Crystal record: Cd2NbC2 (Imm2)

This crystal was built from Cd2MoC2 (Imm2; itself made from CrB4 by substitution) by replacing Mo by Re, then replacing Re by Nb.

Method
Structure relaxed by PBEsol in the program VASP. Relaxed separately: the machine-learned potential PET-OMat-S.

Computing times, on virtual CPUs of a shared server
Method | k-points | One run
PBEsol (VASP) | 14×14×14 | 2.7 min on 4 CPUs
PET-OMat-S | n/a | under 1 s on 1 CPU
One run is the wall time to compute the 5-atom cell from scratch, at fixed geometry with those k-points, plus any analysis of its bands, orbitals and charges, which differs between methods.

The density of states is a broadened average over interpolated bands, and can be 20% or more from the value at the Fermi level itself. The formation energy's elemental references include diamond-cubic C.

Structure
The crystal is orthorhombic (Imm2). Its primitive cell in POSCAR format:
Cd2NbC2
1.0
-1.5877 4.2882 3.4139
1.5877 -4.2882 3.4139
1.5877 4.2882 -3.4139
C Nb Cd
2 1 2
Direct
0.6947 0.3494 0.3453
0.0042 0.3494 0.6547
0.9206 0.9206 0
0.9841 0.6902 0.2939
0.3964 0.6902 0.7061

Properties
Property | Method and value
Formation energy (eV/atom) | PBEsol gives 0.874, PET-OMat-S gives 0.828
Volume per atom (Å³) | PBEsol gives 18.59, PET-OMat-S gives 19.01
Density of states at E_F (states/eV per atom) | PBEsol gives 0.49
Highest phonon at Γ (cm⁻¹) | PET-OMat-S gives 659

It has no band gap in PBEsol, and the states at the Fermi level are mainly C p and Nb d.

Stability
At 0 K, local-orbital PBEsol in the program SIESTA finds no imaginary vibration at the zone centre, though PET-OMat-S finds it unstable, with imaginary vibration at the zone centre (down to 44i cm⁻¹). In PBEsol it is unstable against its elements.